Pt3Pd6Tl2Cd (C2/m)

This crystal was modelled from PtPd2In (P4/mmm) by replacing In by Cd, then replacing 66.7% of the Cd by Tl in an ordered pattern.

The geometry is from r2SCAN (500 eV cutoff) under symmetry constraints. Values from the hybrid HSE12s, PBEsol and the machine-learned potential MACE-MPA-0 follow a separate relaxation.

Computing times, on virtual CPUs of a shared AMD EPYC server
Method | k-points | One run
r2SCAN | 7×7×5 | 2.3 min on 1 CPU
PBEsol | 7×7×5 | 2.2 min on 1 CPU
r2SCAN+rVV10+SOC | 7×7×5 | 87 s on 6 CPUs
HSE12s | 7×7×5 | 96 s on 12 CPUs
MACE-MPA-0 | n/a | under 1 s on 1 CPU
One run is the wall time to compute the 12-atom cell from scratch, at fixed geometry with those k-points, plus any analysis of its bands, orbitals and charges, which differs between methods.

HSE12s tends to make a metal's bands too wide and its moments too large, so a GGA is often nearer to measurement. HSE12s is a refit of the screened hybrid HSE06, with more exact exchange of half the range. The density of states is a broadened average over interpolated bands, and can be 20% or more from the value at the Fermi level itself.

Property | r2SCAN | HSE12s | PBEsol | MACE-MPA-0
Formation energy (eV/atom) | −0.204 | n/a | −0.172 | −0.178
Volume per atom (Å³) | 16.41 | 16.31 | 16.02 | 17.10
Bulk modulus (GPa) | n/a | n/a | 182 | 134
Density of states within 0.4 eV of E_F (states/eV per atom) | 0.75 | 0.48 | 0.83 | n/a
Shear modulus (GPa) | n/a | n/a | 43 | 41
Debye temperature from elasticity (K) | n/a | n/a | 225 | 222

It has no band gap in r2SCAN, and the states at the Fermi level are mainly Pd d and Pt d. It has none in HSE12s either.

At 0 K, r2SCAN finds no imaginary vibration at the zone centre.

{"space_group": "C2/m (No. 12)", "abc_angstrom": [9.682, 5.821, 6.999], "angles": [90, 93.23, 90], "sites": [["Pd", "4e", 0.25, 0.25, 0], ["Pd", "8j", 0.0832, 0.2501, 0.3328], ["Tl", "4i", 0.1673, 0, 0.6687], ["Cd", "2b", 0, 0.5, 0], ["Pt", "2a", 0, 0, 0], ["Pt", "4i", 0.334, 0, 0.331]]}